Relaxed structures: LaYTa2O8

In LaYTa2O8, one Ta atom in 4 (site 1 of 2) was replaced by Zr or Nb. All runs used one cell of 24 atoms, in which the atoms and the lattice relaxed.

Zr substituting for Ta (site 1 of 2) in LaYTa2O8 (C2), 1 in 4, spin-polarized, relaxed in r2SCAN (VASP):
24
Lattice="-0.2233 -5.5965 -3.9341 -0.2233 5.5965 -3.9341 7.178 0 0.0278" pbc="T T T"
O -0.317 -0.395 -6.053
Ta 5.005 1.094 -5.891
La 1.429 1.475 -5.874
O 3.258 -0.301 -5.808
O 0.127 -3.271 -5.511
O 3.677 2.387 -5.525
O 4.887 -2.362 -4.232
O 1.204 3.312 -4.212
O 1.598 -5.274 -4.092
O 5.244 0.324 -4.127
Y -0.223 -1.507 -3.934
Zr 3.366 -1.119 -3.92
Y 3.366 4.157 -3.92
Ta -0.223 4.491 -3.934
O 5.133 -5.274 -3.748
O 1.488 0.324 -3.714
O 1.845 -2.362 -3.608
O 5.528 3.312 -3.628
O 6.604 -3.271 -2.329
O 3.054 2.387 -2.315
O 3.474 -0.301 -2.033
La 5.303 1.475 -1.966
Ta 1.727 1.094 -1.949
O 7.049 -0.395 -1.787

Zr substituting for Ta (site 1 of 2) in LaYTa2O8 (C2), 1 in 4, spin-polarized, relaxed in PBEsol (VASP):
24
Lattice="-0.2242 -5.5537 -3.9272 -0.2242 5.5537 -3.9272 7.1067 0 0.0333" pbc="T T T"
O -0.341 -0.372 -6.028
Ta 4.957 1.061 -5.868
La 1.416 1.477 -5.869
O 3.235 -0.293 -5.809
O 0.119 -3.231 -5.499
O 3.641 2.372 -5.492
O 4.833 -2.351 -4.233
O 1.19 3.276 -4.205
O 1.561 -5.246 -4.068
O 5.186 0.317 -4.091
Y -0.224 -1.504 -3.927
Zr 3.329 -1.109 -3.911
Y 3.329 4.114 -3.911
Ta -0.224 4.478 -3.927
O 5.098 -5.246 -3.753
O 1.473 0.317 -3.731
O 1.826 -2.351 -3.588
O 5.468 3.276 -3.616
O 6.539 -3.231 -2.322
O 3.018 2.372 -2.329
O 3.424 -0.293 -2.012
Ta 1.702 1.061 -1.953
La 5.242 1.477 -1.952
O 6.999 -0.372 -1.793

Nb substituting for Ta (site 1 of 2) in LaYTa2O8 (C2), 1 in 4, relaxed in r2SCAN (VASP):
24
Lattice="-0.2349 -5.6077 -3.9174 -0.2349 5.6077 -3.9174 7.1373 0 0.0505" pbc="T T T"
O -0.316 -0.383 -6.045
La 1.429 1.478 -5.857
Ta 5.001 1.115 -5.834
O 3.192 -0.377 -5.671
O 0.077 -3.262 -5.463
O 3.643 2.349 -5.446
O 4.753 -2.288 -4.175
O 1.185 3.312 -4.198
O 1.647 -5.281 -4.103
O 5.243 0.339 -4.077
Y -0.235 -1.469 -3.917
Nb 3.334 -1.144 -3.892
Y 3.334 4.126 -3.892
Ta -0.235 4.483 -3.917
O 5.02 -5.281 -3.681
O 1.424 0.339 -3.708
O 1.914 -2.288 -3.609
O 5.483 3.312 -3.586
O 6.59 -3.262 -2.321
O 3.024 2.349 -2.338
O 3.475 -0.377 -2.113
Ta 1.666 1.115 -1.951
La 5.239 1.478 -1.927
O 6.984 -0.383 -1.74

Nb substituting for Ta (site 1 of 2) in LaYTa2O8 (C2), 1 in 4, relaxed in PBEsol (VASP):
24
Lattice="-0.2369 -5.5633 -3.9116 -0.2369 5.5633 -3.9116 7.0656 0 0.0583" pbc="T T T"
O -0.34 -0.369 -6.015
Ta 4.945 1.085 -5.817
La 1.408 1.475 -5.847
O 3.174 -0.364 -5.678
O 0.068 -3.227 -5.449
O 3.599 2.339 -5.428
O 4.7 -2.279 -4.163
O 1.17 3.275 -4.191
O 1.604 -5.247 -4.074
O 5.164 0.326 -4.042
Y -0.237 -1.466 -3.912
Nb 3.296 -1.114 -3.882
Y 3.296 4.084 -3.882
Ta -0.237 4.47 -3.912
O 4.988 -5.247 -3.691
O 1.428 0.326 -3.722
O 1.892 -2.279 -3.602
O 5.422 3.275 -3.574
O 6.524 -3.227 -2.316
O 2.993 2.339 -2.336
O 3.418 -0.364 -2.087
Ta 1.647 1.085 -1.947
La 5.184 1.475 -1.918
O 6.932 -0.369 -1.75
